Relaxed structures from a DFT study of Bi on Mg's site in MgO (Fm-3m)

They can include metastable forms and reference structures, such as a clean host or a free molecule. Learned potentials proposed many of the starting structures, and made any amorphous part.

A periodic cell (BiMg79O80, charge -1, atomic moments summing to 1.5 μB), relaxed in r2SCAN:
160
Lattice="-4.204 8.408 8.408 -8.408 8.408 -4.204 -4.204 -8.408 8.408" pbc="T T T"
O -4.204 4.204 -2.102
O -6.305 6.307 -2.1
Mg -8.433 6.251 -2.046
O -8.515 8.31 -1.793
O -4.223 2.117 -0.002
Mg -2.096 2.099 -0.004
Mg -8.407 4.188 0.018
O -6.299 4.207 0.002
Mg -4.205 4.206 -0.005
Mg -6.314 6.307 0.005
Mg -10.511 10.507 0.006
O -8.412 6.26 0.057
Mg -8.428 8.394 0.105
Mg -6.306 0.001 2.102
O -4.26 0.001 2.146
O -10.468 2.14 2.065
Mg -8.388 2.108 2.101
O -6.296 2.111 2.099
Mg -4.205 2.101 2.096
O -2.103 2.107 2.1
Mg -10.503 4.219 2.098
O -8.39 4.206 2.109
Mg -6.297 4.209 2.102
O -4.2 4.204 2.098
O -10.511 6.316 2.112
Mg -8.403 6.292 2.118
O -6.298 6.309 2.106
Mg -10.527 8.409 2.115
O -8.414 8.408 2.127
Mg -6.306 8.409 2.102
O -10.512 10.508 2.112
Mg -8.411 10.521 2.111
Mg -10.515 12.611 2.111
Mg -2.162 -0.022 2.157
O -10.205 0.102 4.104
O -12.51 2.414 4.102
O -2.102 -4.204 4.204
Mg -6.306 -2.113 4.206
O -4.221 -2.095 4.203
Mg -2.11 -2.106 4.218
Mg -8.307 0.015 4.198
O -6.293 0.005 4.217
Mg -4.222 0.003 4.218
Mg -6.29 2.126 4.204
O -4.205 2.11 4.205
Mg -10.452 2.162 4.18
O -8.349 2.152 4.205
Mg -8.383 4.224 4.208
O -6.289 4.221 4.206
Mg -4.195 4.209 4.203
O -2.102 4.204 4.204
Mg -12.599 4.313 4.188
O -10.46 4.264 4.202
Mg -10.49 6.321 4.206
O -8.39 6.318 4.207
Mg -6.288 6.317 4.207
O -4.193 6.297 4.181
O -10.508 8.41 4.199
Mg -8.398 8.41 4.209
O -6.311 8.414 4.183
O -12.611 10.483 4.207
Mg -10.496 10.504 4.208
O -8.401 10.509 4.205
O -10.495 12.587 4.208
O -2.156 0 4.26
Mg -6.302 -4.198 6.307
O -4.204 -4.146 6.259
Mg -8.411 -2.097 6.301
O -6.31 -2.094 6.308
Mg -4.208 -2.088 6.29
Mg -10.52 0.002 6.301
O -8.392 0.002 6.321
Mg -6.307 0.002 6.32
O -4.219 0.002 6.319
Mg -12.614 2.099 6.299
O -10.512 2.104 6.306
Mg -8.405 2.101 6.3
O -6.3 2.098 6.308
Mg -4.204 2.097 6.3
O -12.613 4.227 6.317
Mg -10.515 4.209 6.297
O -8.408 4.205 6.306
Mg -6.3 4.201 6.314
O -4.202 4.181 6.295
Mg -12.612 6.311 6.312
O -10.515 6.312 6.304
Mg -8.41 6.308 6.312
O -6.303 6.306 6.306
Mg -4.201 6.309 6.314
O -12.597 8.407 6.293
Mg -10.509 8.407 6.292
O -8.424 8.408 6.29
Mg -6.297 8.408 6.311
Mg -12.608 10.497 6.322
O -10.505 10.504 6.304
Mg -8.405 10.507 6.311
Mg -10.514 12.607 6.305
O -12.612 12.556 6.353
O -6.321 -4.179 8.404
O -8.415 -2.1 8.407
Mg -6.32 -2.095 8.403
O -4.204 -2.073 8.404
O -10.504 -0.004 8.43
Mg -8.418 -0.001 8.402
O -6.307 -0.001 8.413
Mg -4.204 0.001 8.408
O -12.622 2.112 8.431
Mg -10.527 2.092 8.405
O -8.425 2.091 8.404
Mg -6.325 2.089 8.406
O -6.356 4.146 8.41
Mg -4.216 4.097 8.424
Mg -12.62 4.2 8.409
O -10.527 4.188 8.406
Mg -8.432 4.185 8.404
Mg -6.362 6.248 8.432
O -12.61 6.299 8.407
Mg -10.526 6.283 8.407
O -8.466 6.257 8.406
O -14.659 8.409 8.351
Mg -12.594 8.406 8.394
O -10.522 8.404 8.395
Mg -8.508 8.395 8.414
Bi -4.209 8.404 8.411
Mg -14.706 10.515 8.394
O -12.595 10.504 8.409
Mg -10.51 10.522 8.406
O -4.305 5.995 8.51
O -6.611 8.308 8.507
Mg -6.3 -4.202 10.501
Mg -8.404 -2.112 10.501
O -6.303 -2.1 10.499
O -8.401 0.001 10.484
Mg -6.288 -0.001 10.496
O -10.518 2.1 10.506
Mg -8.413 2.117 10.494
O -6.305 2.093 10.5
O -12.616 4.205 10.514
Mg -10.518 4.2 10.509
O -8.425 4.203 10.503
Mg -6.313 4.19 10.514
O -14.712 6.301 10.511
Mg -12.61 6.308 10.515
O -10.519 6.298 10.512
Mg -8.427 6.302 10.51
O -6.348 6.269 10.547
Mg -14.652 8.43 10.454
O -12.555 8.408 10.466
Mg -8.388 0.015 12.506
Mg -6.304 -2.098 12.606
Mg -10.501 2.102 12.607
O -8.404 2.149 12.555
Mg -12.611 4.204 12.617
O -10.517 4.202 12.61
Mg -8.409 4.221 12.594
Mg -14.721 6.309 12.615
O -12.594 6.293 12.614
O -8.299 0.1 14.405
O -10.511 2.103 14.711
Mg -8.383 2.16 14.657

A periodic cell (BiMg79O80, atomic moments summing to 0.7 μB), relaxed in r2SCAN:
160
Lattice="-4.204 8.408 8.408 -8.408 8.408 -4.204 -4.204 -8.408 8.408" pbc="T T T"
O -4.204 4.204 -2.102
O -6.295 6.303 -2.09
Mg -8.408 6.232 -2.029
O -8.491 8.313 -1.866
O -4.243 2.137 0
Mg -2.169 2.176 -0.003
Mg -8.409 4.187 0.022
O -6.311 4.209 0.007
Mg -4.223 4.223 0
Mg -10.515 6.302 0.014
O -8.412 6.27 0.047
Mg -6.309 6.305 0.014
Mg -8.425 8.395 0.081
Mg -6.307 0 2.102
O -4.244 0.003 2.131
O -10.498 2.114 2.101
Mg -8.398 2.104 2.107
O -6.308 2.108 2.107
Mg -4.218 2.109 2.105
O -2.103 2.112 2.111
Mg -10.508 4.215 2.102
O -8.405 4.2 2.116
Mg -6.306 4.207 2.108
O -4.207 4.207 2.106
O -10.512 6.309 2.112
Mg -8.407 6.294 2.118
O -6.304 6.307 2.108
Mg -10.523 8.407 2.113
O -8.412 8.406 2.118
Mg -6.306 8.408 2.102
O -10.511 10.506 2.105
Mg -8.409 10.515 2.106
Mg -10.507 12.601 2.1
Mg -2.172 -0.001 2.171
O -10.287 -0.08 4.126
O -2.102 -4.204 4.204
Mg -6.298 -2.114 4.202
O -4.207 -2.097 4.197
Mg -8.335 -0.012 4.199
O -6.301 0 4.211
Mg -4.223 0.002 4.219
O -2.141 -0.001 4.246
Mg -10.487 2.134 4.194
O -8.394 2.111 4.209
Mg -6.302 2.111 4.207
O -4.208 2.105 4.206
Mg -2.107 2.104 4.215
O -10.501 4.224 4.206
Mg -8.4 4.21 4.21
O -6.302 4.21 4.211
Mg -4.201 4.202 4.201
O -2.102 4.204 4.204
Mg -10.503 6.313 4.206
O -8.401 6.308 4.211
Mg -6.298 6.309 4.201
O -4.199 6.299 4.19
O -10.509 8.407 4.202
Mg -8.407 8.408 4.2
O -6.31 8.409 4.187
O -12.61 10.49 4.204
Mg -10.497 10.498 4.205
O -8.4 10.502 4.2
Mg -12.6 12.527 4.216
O -10.474 12.568 4.204
O -12.531 14.474 4.298
Mg -6.31 -4.19 6.301
O -4.205 -4.159 6.269
Mg -8.4 -2.104 6.309
O -6.306 -2.095 6.306
Mg -4.207 -2.091 6.296
Mg -10.49 -0.01 6.335
O -8.398 0 6.318
Mg -6.306 0 6.316
O -4.213 0.001 6.314
Mg -12.623 2.128 6.329
O -10.524 2.092 6.294
Mg -8.405 2.1 6.304
O -6.305 2.1 6.308
Mg -4.204 2.096 6.301
O -12.615 4.221 6.313
Mg -10.514 4.211 6.302
O -8.408 4.204 6.306
Mg -6.302 4.198 6.31
O -4.201 4.188 6.299
Mg -12.612 6.312 6.311
O -10.511 6.308 6.304
Mg -8.411 6.309 6.308
O -6.292 6.317 6.318
Mg -4.193 6.281 6.283
O -12.603 8.407 6.298
Mg -10.51 8.408 6.296
O -8.418 8.409 6.294
Mg -6.326 8.419 6.276
Mg -12.609 10.499 6.316
O -10.51 10.503 6.306
Mg -8.416 10.513 6.303
O -12.611 12.566 6.343
Mg -10.506 12.599 6.311
O -4.284 -6.066 8.314
Bi -4.204 -8.405 8.404
O -6.342 -4.159 8.407
Mg -4.216 -4.119 8.396
O -8.416 -2.093 8.411
Mg -6.319 -2.09 8.408
O -4.206 -2.082 8.408
O -10.506 0 8.425
Mg -8.409 0.001 8.412
O -6.307 0.002 8.41
Mg -4.204 0 8.408
O -12.617 2.109 8.421
Mg -10.518 2.099 8.411
O -8.416 2.101 8.401
Mg -6.314 2.096 8.406
Mg -12.615 4.207 8.411
O -10.514 4.199 8.401
Mg -8.416 4.199 8.402
O -6.315 4.185 8.406
O -12.608 6.303 8.406
Mg -10.514 6.298 8.405
O -8.422 6.298 8.403
Mg -6.329 6.275 8.417
O -14.675 8.41 8.366
Mg -12.593 8.407 8.393
O -10.516 8.409 8.4
Mg -8.481 8.421 8.413
O -12.609 10.505 8.415
Mg -10.518 10.523 8.41
O -6.529 8.49 8.485
Mg -14.646 8.41 10.441
Mg -6.309 -4.192 10.512
Mg -8.407 -2.106 10.506
O -6.305 -2.097 10.507
O -8.404 0.003 10.495
Mg -6.293 0.002 10.499
O -10.513 2.102 10.504
Mg -8.409 2.115 10.495
O -6.304 2.099 10.5
O -12.609 4.201 10.506
Mg -10.51 4.202 10.504
O -8.411 4.209 10.496
Mg -6.308 4.193 10.51
O -14.713 6.296 10.501
Mg -12.598 6.3 10.507
O -10.508 6.301 10.504
Mg -8.418 6.305 10.505
O -6.318 6.295 10.511
O -12.574 8.406 10.48
Mg -8.392 0.014 12.531
Mg -6.302 -2.104 12.601
Mg -10.507 2.103 12.598
O -8.404 2.139 12.565
Mg -6.301 2.107 12.598
Mg -12.592 4.186 12.611
O -10.505 4.199 12.605
Mg -8.406 4.221 12.59
Mg -14.646 6.233 12.614
O -12.573 6.271 12.611
O -8.327 0.095 14.479
Mg -8.408 2.176 14.642
O -10.521 2.106 14.702

A periodic cell (BiMg79O80, charge +2, atomic moments summing to 0.9 μB), relaxed in r2SCAN:
160
Lattice="-4.204 8.408 8.408 -8.408 8.408 -4.204 -4.204 -8.408 8.408" pbc="T T T"
O -4.204 4.204 -2.102
O -6.321 6.319 -2.117
Mg -8.409 6.222 -2.021
O -8.409 8.408 -2.011
O -4.218 2.105 -0.002
Mg -2.183 2.184 -0.002
Mg -8.41 4.188 0.017
O -6.313 4.207 -0.003
Mg -4.222 4.22 -0.002
Mg -10.516 6.301 0.018
O -8.41 6.303 0.013
Mg -6.303 6.3 0.016
O -10.512 8.408 0.012
Mg -10.516 10.515 0.018
Mg -8.412 8.408 0.073
Mg -6.307 0 2.102
O -4.216 0 2.1
O -10.525 2.089 2.116
Mg -8.392 2.107 2.099
O -6.306 2.103 2.102
Mg -4.221 2.107 2.104
O -2.087 2.088 2.087
Mg -10.504 4.223 2.099
O -8.411 4.2 2.108
Mg -6.306 4.204 2.102
O -4.202 4.2 2.095
O -10.509 6.309 2.107
Mg -8.409 6.301 2.112
O -6.306 6.305 2.101
Mg -10.517 8.408 2.113
O -8.409 8.408 2.113
Mg -6.306 8.408 2.102
O -10.509 10.507 2.107
Mg -8.409 10.515 2.112
Mg -10.504 12.593 2.099
Mg -2.184 0 2.182
O -2.102 -4.204 4.204
Mg -6.296 -2.107 4.204
O -4.198 -2.099 4.198
O -10.419 -0.001 4.205
Mg -8.336 0 4.207
O -6.295 0 4.204
Mg -4.218 0 4.219
O -8.395 2.104 4.206
Mg -6.296 2.107 4.204
O -4.199 2.098 4.198
Mg -10.431 2.183 4.204
O -10.508 4.218 4.206
Mg -8.391 4.22 4.205
O -6.3 4.208 4.206
Mg -4.203 4.188 4.186
O -2.102 4.204 4.204
Mg -10.507 6.317 4.206
O -8.402 6.31 4.21
Mg -6.309 6.301 4.187
O -4.202 6.303 4.19
O -10.511 8.408 4.205
Mg -8.424 8.408 4.19
O -6.305 8.408 4.193
Mg -10.507 10.499 4.206
O -8.402 10.506 4.21
O -10.508 12.598 4.206
Mg -4.204 6.225 6.225
Mg -6.385 8.408 6.226
Mg -6.31 -4.186 6.299
O -4.202 -4.191 6.303
Mg -8.39 -2.107 6.311
O -6.301 -2.099 6.304
Mg -4.202 -2.091 6.303
O -8.396 0 6.308
Mg -6.295 0 6.313
O -4.203 0 6.306
O -10.526 2.088 6.291
Mg -8.39 2.106 6.311
O -6.301 2.099 6.304
Mg -4.202 2.091 6.303
O -12.615 4.218 6.308
Mg -10.508 4.222 6.312
O -8.409 4.204 6.306
Mg -6.309 4.185 6.3
O -4.202 4.191 6.303
Mg -12.614 6.317 6.309
O -10.515 6.309 6.307
Mg -8.426 6.301 6.3
O -6.291 6.319 6.32
O -12.613 8.408 6.305
Mg -10.521 8.408 6.298
O -8.419 8.408 6.304
Mg -12.614 10.498 6.309
O -10.515 10.507 6.307
Mg -8.426 10.515 6.3
O -12.615 12.597 6.308
Mg -10.507 12.593 6.312
Mg -10.429 0 6.386
Mg -12.613 2.185 6.386
O -4.205 -6.213 8.408
O -6.309 -4.19 8.405
Mg -4.205 -4.128 8.408
O -8.414 -2.099 8.402
Mg -6.309 -2.091 8.406
O -4.204 -2.088 8.408
O -10.512 0 8.418
Mg -8.393 0 8.421
O -6.306 0 8.406
Mg -4.204 0 8.408
O -12.614 2.104 8.421
Mg -10.508 2.107 8.424
O -8.414 2.098 8.402
Mg -6.309 2.091 8.406
O -4.204 2.088 8.408
Mg -4.204 4.127 8.408
Mg -12.614 4.22 8.425
O -10.517 4.2 8.405
Mg -8.426 4.188 8.406
O -6.309 4.19 8.406
Mg -6.387 6.224 8.407
O -4.204 6.213 8.409
O -12.618 6.309 8.414
Mg -10.521 6.301 8.407
O -8.422 6.303 8.406
Mg -12.599 8.408 8.392
O -10.522 8.408 8.407
Mg -8.481 8.408 8.404
O -6.397 8.408 8.408
O -12.618 10.506 8.414
Mg -10.521 10.514 8.408
Mg -14.636 8.408 10.431
Mg -6.313 -4.186 10.513
Mg -8.408 -2.107 10.499
O -6.308 -2.099 10.505
O -8.408 0 10.498
Mg -6.299 0 10.499
O -10.51 2.103 10.509
Mg -8.408 2.107 10.499
O -6.308 2.099 10.505
O -12.615 4.207 10.516
Mg -10.51 4.204 10.51
O -8.406 4.208 10.503
Mg -6.313 4.185 10.513
O -14.729 6.319 10.524
Mg -12.595 6.3 10.507
O -10.51 6.305 10.51
Mg -8.425 6.3 10.513
O -6.291 6.32 10.495
O -12.603 8.408 10.511
Mg -8.405 0 12.538
Mg -6.301 -2.107 12.594
O -6.304 0 12.6
Mg -10.513 2.107 12.595
O -8.406 2.105 12.598
Mg -6.301 2.106 12.594
Mg -12.595 4.188 12.613
O -10.504 4.2 12.614
Mg -8.407 4.22 12.594
Mg -14.634 6.224 12.612
O -12.599 6.303 12.614
O -8.408 -0.001 14.621
Mg -8.408 2.183 14.634
O -10.496 2.089 14.728
Bi -8.407 0.002 16.808

A periodic cell (BiMg38O39, charge +3), relaxed in HSE06:
78
Lattice="-6.306 4.204 6.306 -6.306 -6.306 4.204 6.306 4.204 6.306" pbc="T T T"
O -2.086 -2.086 2.082
O 0.001 0.001 2.062
Mg -2.187 0.001 2.181
Mg -4.116 -4.123 4.196
O -4.211 -2.098 4.195
Mg -2.098 -2.094 4.2
Mg -4.206 -0.003 4.209
O -2.094 0.002 4.206
O -4.217 2.116 4.218
Mg -2.096 2.101 4.205
O 0.001 2.09 4.203
Mg 2.098 2.101 4.205
Mg 0.001 0.008 4.265
O -4.217 -4.222 6.283
O -6.305 -2.112 6.286
Mg -4.206 -2.103 6.292
O -2.094 -2.108 6.295
Mg -6.305 -0.07 6.312
O -4.211 -0.008 6.306
Mg -2.098 -0.012 6.301
O 0.001 -0.017 6.308
Mg -4.116 2.017 6.304
O -6.305 2.132 6.306
O -2.094 2.105 6.307
Mg 0.001 2.107 6.296
O 2.096 2.105 6.307
O 4.236 4.202 6.302
Mg -6.305 -4.126 6.384
Mg -2.187 -2.107 8.32
Mg 0.001 0.08 8.322
O -8.4 -2.11 8.409
Mg -6.305 -2.098 8.411
O -4.21 -2.11 8.409
Mg -8.402 -0.008 8.405
O -6.305 -0.006 8.393
Mg -4.208 -0.008 8.405
O -2.087 -0.02 8.42
O -4.217 2.118 8.387
Mg -2.095 2.106 8.402
O 0.001 2.104 8.415
Mg 2.098 2.106 8.402
O -2.094 4.208 8.398
Mg 0.001 4.196 8.396
O 2.096 4.208 8.399
Mg -6.305 2.018 8.485
Mg -4.116 4.205 8.488
Mg 0.001 6.225 10.423
O -10.541 -2.104 10.506
Mg -8.335 -2.104 10.506
O -6.305 -2.104 10.506
Mg -4.276 -2.104 10.506
O -8.4 -0.007 10.5
Mg -6.305 -0.009 10.511
O -4.21 -0.007 10.5
O 0.002 -0.033 10.502
Mg -2.188 0.081 10.502
O -6.305 2.115 10.499
Mg -4.206 2.11 10.506
O -2.093 2.106 10.501
Mg 0.001 2.169 10.495
O -4.21 4.206 10.512
Mg -2.098 4.201 10.515
O 0.001 4.211 10.521
O -2.087 6.32 10.524
Mg -6.305 2.09 12.542
Mg -8.402 -0.003 12.602
O -6.305 0.009 12.604
Mg -4.208 -0.003 12.602
O -2.087 -0.018 12.59
O -4.21 2.096 12.601
Mg -2.098 2.101 12.598
Mg -4.206 4.192 12.607
O -2.093 4.196 12.612
Mg -2.188 6.221 12.611
Mg -4.116 2.097 14.626
O -6.305 2.097 14.743
O -4.217 4.184 14.726
Bi -6.306 2.1 16.811

A periodic cell (BiMg38O39, charge +2, net moment 1 μB), relaxed in HSE06:
78
Lattice="-6.306 4.204 6.306 -6.306 -6.306 4.204 6.306 4.204 6.306" pbc="T T T"
O -2.094 -2.092 2.081
Mg -2.181 -0.001 2.167
O -0.002 -0.003 2.165
Mg -4.13 -4.135 4.192
O -4.204 -2.096 4.19
Mg -2.1 -2.096 4.198
Mg -4.211 -0.006 4.205
O -2.107 0.001 4.205
O -4.217 2.111 4.209
Mg -2.098 2.099 4.203
O -0.002 2.099 4.203
Mg 2.093 2.099 4.203
Mg -0.002 0.005 4.252
O -4.217 -4.22 6.283
O -6.309 -2.108 6.293
Mg -4.211 -2.103 6.288
O -2.108 -2.111 6.287
Mg -6.308 -0.06 6.306
O -4.204 -0.013 6.303
Mg -2.1 -0.013 6.294
O -0.003 -0.008 6.3
O -6.309 2.027 6.299
Mg -4.13 2.026 6.3
O -2.093 2.094 6.303
Mg -0.002 2.106 6.291
O 2.089 2.094 6.303
Mg -6.308 -4.138 6.371
Mg -2.18 -2.108 8.326
Mg -0.002 0.069 8.33
O -8.4 -2.112 8.395
Mg -6.308 -2.1 8.407
O -4.217 -2.112 8.396
Mg -8.404 -0.011 8.4
O -6.308 -0.012 8.4
Mg -4.213 -0.011 8.4
O -2.094 -0.017 8.411
O -4.217 2.112 8.387
Mg -2.098 2.106 8.398
O -0.002 2.106 8.398
Mg 2.093 2.106 8.399
O -2.093 4.206 8.403
Mg -0.002 4.194 8.391
O 2.088 4.207 8.403
Mg -6.308 2.024 8.469
Mg -4.129 4.203 8.472
Mg -0.002 6.234 10.428
O -10.442 -2.106 10.501
Mg -8.352 -2.106 10.501
O -6.309 -2.106 10.501
Mg -4.266 -2.106 10.501
O -2.175 -2.106 10.502
O -8.4 0 10.495
Mg -6.308 -0.011 10.507
O -4.217 0 10.495
Mg -2.18 0.069 10.498
O -0.002 0.067 10.5
O -6.309 2.103 10.499
Mg -4.211 2.107 10.504
O -2.107 2.108 10.496
Mg -0.002 2.155 10.493
O -4.204 4.205 10.511
Mg -2.1 4.197 10.51
O -0.003 4.204 10.505
O -2.094 6.315 10.515
Mg -6.308 2.09 12.547
Mg -8.403 -0.005 12.596
O -6.308 -0.005 12.595
Mg -4.213 -0.004 12.596
O -2.094 -0.016 12.589
O -4.203 2.093 12.593
Mg -2.1 2.101 12.594
Mg -4.211 4.191 12.6
O -2.107 4.191 12.608
Mg -2.181 6.229 12.606
O -6.308 2.098 14.634
Mg -4.131 2.096 14.632
O -4.216 4.187 14.717
Bi -6.308 2.1 16.8

A periodic cell (BiMg38O39, charge +1), relaxed in HSE06:
78
Lattice="-6.306 4.204 6.306 -6.306 -6.306 4.204 6.306 4.204 6.306" pbc="T T T"
O -2.103 -2.094 2.088
Mg -2.175 0.001 2.159
O -0.008 -0.001 2.251
Mg -4.147 -4.144 4.196
O -4.2 -2.088 4.193
Mg -2.106 -2.092 4.202
Mg -4.216 -0.004 4.211
O -2.123 0.005 4.215
O -4.219 2.109 4.21
Mg -2.103 2.101 4.208
O -0.008 2.115 4.213
Mg 2.087 2.101 4.208
Mg -0.008 0.009 4.253
O -4.218 -4.215 6.291
O -6.314 -2.097 6.306
Mg -4.215 -2.102 6.29
O -2.122 -2.111 6.286
Mg -6.314 -0.055 6.312
O -4.2 -0.018 6.309
Mg -2.106 -0.013 6.299
O -0.008 0.002 6.294
O -6.314 1.946 6.304
Mg -4.147 2.038 6.305
O -2.093 2.086 6.308
Mg -0.008 2.104 6.296
O 2.077 2.086 6.308
Mg -6.314 -4.146 6.362
Mg -2.175 -2.107 8.341
Mg -0.008 0.059 8.343
O -8.399 -2.11 8.389
Mg -6.314 -2.098 8.408
O -4.229 -2.11 8.39
Mg -8.408 -0.01 8.405
O -6.314 -0.016 8.418
Mg -4.219 -0.01 8.404
O -2.103 -0.012 8.412
O -4.218 2.11 8.395
Mg -2.102 2.108 8.403
O -0.008 2.114 8.389
Mg 2.087 2.108 8.403
O -2.093 4.208 8.418
Mg -0.008 4.196 8.399
O 2.077 4.208 8.418
Mg -6.314 2.04 8.464
Mg -4.147 4.205 8.466
Mg -0.008 6.244 10.445
O -10.364 -2.104 10.506
Mg -8.359 -2.104 10.506
O -6.314 -2.104 10.506
Mg -4.269 -2.104 10.505
O -2.265 -2.103 10.507
Bi -0.008 -2.103 10.505
O -8.399 0.012 10.5
Mg -6.314 -0.006 10.511
O -4.229 0.013 10.5
Mg -2.175 0.06 10.502
O -0.007 0.152 10.503
O -6.314 2.097 10.513
Mg -4.215 2.112 10.508
O -2.122 2.115 10.498
Mg -0.008 2.153 10.495
O -4.199 4.209 10.521
Mg -2.106 4.2 10.517
O -0.008 4.196 10.501
O -2.103 6.314 10.516
Mg -8.408 -0.003 12.599
O -6.314 -0.017 12.594
Mg -4.219 -0.003 12.599
O -2.103 -0.011 12.598
Mg -6.314 2.089 12.554
O -4.2 2.093 12.592
Mg -2.106 2.102 12.596
Mg -4.215 4.191 12.605
O -2.122 4.187 12.615
Mg -2.175 6.242 12.611
O -6.314 2.099 14.556
Mg -4.147 2.097 14.647
O -4.218 4.192 14.718

A periodic cell (BiMg38O39, net moment 1 μB), relaxed in HSE06:
78
Lattice="-6.306 4.204 6.306 -6.306 -6.306 4.204 6.306 4.204 6.306" pbc="T T T"
O -2.12 -2.11 2.098
Mg -2.175 -0.001 2.163
O -0.08 -0.095 2.32
Mg -4.191 -4.179 4.186
O -4.206 -2.097 4.194
Mg -2.117 -2.102 4.202
Mg -4.221 -0.004 4.216
O -2.141 0 4.23
O -4.218 2.097 4.197
Mg -2.104 2.1 4.205
O -0.006 2.113 4.2
Mg 2.089 2.102 4.207
Mg -0.018 0.004 4.263
O -4 4.125 6.23
Mg -6.32 -4.187 6.318
O -4.222 -4.22 6.289
O -6.308 -2.11 6.299
Mg -4.209 -2.113 6.291
O -2.119 -2.119 6.292
Mg -6.306 -0.076 6.325
O -4.188 -0.041 6.31
Mg -2.108 -0.02 6.303
O -0.003 0.023 6.278
Mg -4.148 2.032 6.308
O -2.078 2.072 6.303
Mg -0.003 2.106 6.29
O 2.089 2.094 6.302
Mg -2.045 4.194 6.292
O -6.234 1.867 6.401
Mg -0.008 0.066 8.338
O -8.384 -2.109 8.372
Mg -6.31 -2.111 8.399
O -4.221 -2.115 8.393
Mg -2.137 -2.099 8.375
Mg -8.41 -0.01 8.406
O -6.314 -0.042 8.442
Mg -4.218 -0.013 8.407
O -2.122 -0.007 8.396
O -4.2 2.105 8.411
Mg -2.103 2.111 8.4
O -0.008 2.14 8.365
Mg 2.088 2.108 8.402
Mg -4.185 4.198 8.432
O -2.101 4.213 8.415
Mg -0.012 4.208 8.408
O 2.062 4.207 8.435
Mg -6.314 2.031 8.47
O -0.086 0.231 10.406
O -6.314 -2.104 10.506
Mg -4.277 -2.095 10.515
Bi -0.008 -2.099 10.501
O -8.41 0.004 10.505
Mg -6.319 -0.008 10.517
O -4.243 0.026 10.505
Mg -2.173 0.067 10.499
O -6.319 2.075 10.53
Mg -4.214 2.118 10.505
O -2.134 2.14 10.497
Mg -0.016 2.173 10.482
O -4.204 4.217 10.515
Mg -2.113 4.212 10.516
O -0.014 4.208 10.508
O -2.1 6.319 10.518
Mg -0.002 6.285 10.489
O -2.322 -2.026 10.577
Mg -6.304 2.093 12.545
Mg -8.41 -0.004 12.6
O -6.316 -0.016 12.606
Mg -4.218 -0.002 12.602
O -2.104 0.001 12.61
O -4.18 2.098 12.577
Mg -2.101 2.103 12.591
Mg -4.205 4.2 12.605
O -2.115 4.195 12.613
Mg -2.131 6.278 12.62
O -6.243 2.193 14.489
Mg -4.149 2.1 14.644
O -4.201 4.209 14.709

A periodic cell (BiMg38O39, charge -1, net moment 2 μB), relaxed in HSE06:
78
Lattice="-6.306 4.204 6.306 -6.306 -6.306 4.204 6.306 4.204 6.306" pbc="T T T"
O -2.138 -2.128 2.126
Mg -2.169 -0.016 2.15
O -0.11 -0.094 2.383
Mg -4.159 -4.156 4.179
O -4.177 -2.058 4.204
Mg -2.109 -2.087 4.206
Mg -4.218 0.012 4.228
O -2.15 0.014 4.248
O -4.213 2.105 4.208
Mg -2.104 2.102 4.206
O -0.008 2.119 4.205
Mg 2.088 2.098 4.202
Mg -0.018 0.009 4.28
Mg -6.313 -4.214 6.289
O -4.212 -4.211 6.302
O -6.306 -2.112 6.299
Mg -4.205 -2.11 6.295
O -2.121 -2.109 6.3
Mg -6.326 -0.096 6.328
O -4.206 -0.016 6.321
Mg -2.123 -0.009 6.314
O -0.017 0.027 6.277
Mg -4.212 2.106 6.307
O -2.097 2.088 6.307
Mg -0.013 2.098 6.294
O 2.049 2.06 6.295
Mg 1.999 4.191 6.31
Bi 6.294 4.199 6.304
O -6.406 1.802 6.405
O 3.893 4.111 6.4
O -8.368 -2.114 8.355
Mg -6.308 -2.117 8.387
O -4.226 -2.114 8.386
Mg -2.113 -2.109 8.412
Mg -8.408 -0.012 8.404
Mg -4.219 -0.013 8.407
O -2.116 -0.007 8.408
Mg 0.01 0.048 8.355
O -4.206 2.105 8.399
Mg -2.103 2.111 8.4
O -0.012 2.149 8.356
Mg 2.087 2.11 8.403
Mg -4.21 4.207 8.396
O -2.096 4.212 8.421
Mg -0.014 4.216 8.42
O -6.31 -0.05 8.451
Mg -6.332 2.051 8.452
O 2.046 4.213 8.452
O -10.216 -2.013 10.407
O 0.084 0.297 10.402
Mg -8.321 -2.093 10.497
O -6.314 -2.104 10.506
O -8.371 0.039 10.513
Mg -6.309 0.001 10.513
O -4.225 0.01 10.5
Mg -2.11 -0.008 10.499
O -6.305 2.071 10.53
Mg -4.199 2.107 10.492
O -2.116 2.114 10.486
Mg 0.004 2.194 10.479
O -4.2 4.208 10.508
Mg -2.117 4.208 10.512
O -0.015 4.21 10.508
O -2.109 6.309 10.505
Mg -0.008 6.312 10.518
Mg -6.304 2.089 12.527
Mg -8.409 0 12.605
O -6.313 -0.021 12.603
Mg -4.217 -0.004 12.6
O -2.108 -0.007 12.599
O -4.172 2.085 12.558
Mg -2.104 2.086 12.579
Mg -4.213 4.185 12.602
O -2.145 4.156 12.603
Mg -2.162 6.254 12.629
O -6.21 2.193 14.423
Mg -4.152 2.114 14.656
O -4.184 4.226 14.682
